Trigonal Tl2ClBr from first principles

The starting structure is that of NaCl (Fm-3m), with half of the Cl replaced by Br and Na replaced by Tl in one ordered arrangement.

GPAW relaxed the cell in PBEsol, with GPAW's PBE PAW data sets, plane waves to 550 eV, Gaussian smearing of 0.02 eV. That geometry also served for the hybrid HSE06 (VASP). A copy was also relaxed with the machine-learned potential PET-MAD-S 1.6.

Computing times, on virtual CPUs of a shared server
Method | k-points | One run
PBEsol (GPAW) | 7×7×7 | 7.4 min on 2 CPUs
r2SCAN (VASP) | 7×7×7 | not given
HSE06 (VASP) | 4×4×4 | not given
PET-MAD-S 1.6 | n/a | under 1 s on 1 CPU
One run is the wall time to compute the 4-atom cell from scratch, at fixed geometry with those k-points, plus any analysis of its bands, orbitals and charges, which differs between methods.

Spin-orbit coupling is left out of the properties listed below, though the crystal holds Tl. The formation energy's elemental references include the Br2 molecule.

Property | PBEsol | HSE06 | PET-MAD-S 1.6
Band gap (eV) | 1.86 | 2.75 | n/a
Formation energy (eV/atom) | −0.916 | n/a | −1.137
Volume per atom (Å³) | 33.21 | n/a | 35.22
Bulk modulus (GPa) | 23 | n/a | 20
Shear modulus (GPa) | 7 | n/a | 5
Debye temperature from elasticity (K) | 111 | n/a | 97

In PBEsol the gap is direct; the valence edge is mainly Br p and Tl s; the conduction edge is mainly Tl p.

At 0 K, PBEsol finds no imaginary vibration at the zone centre, though PET-MAD-S 1.6 finds a vibration that is very soft or unstable.

data_Tl2ClBr
_symmetry_space_group_name_H-M 'R-3m'
_symmetry_Int_Tables_number 166
_cell_length_a 4.549
_cell_length_b 4.549
_cell_length_c 22.237
_cell_angle_alpha 90
_cell_angle_beta 90
_cell_angle_gamma 120
loop_
_atom_site_label
_atom_site_fract_x
_atom_site_fract_y
_atom_site_fract_z
Cl1 0 0 0
Br1 0 0 0.5
Tl1 0 0 0.254

Tl has 3 Br at 3.27 and 3 Cl at 3.16 Å.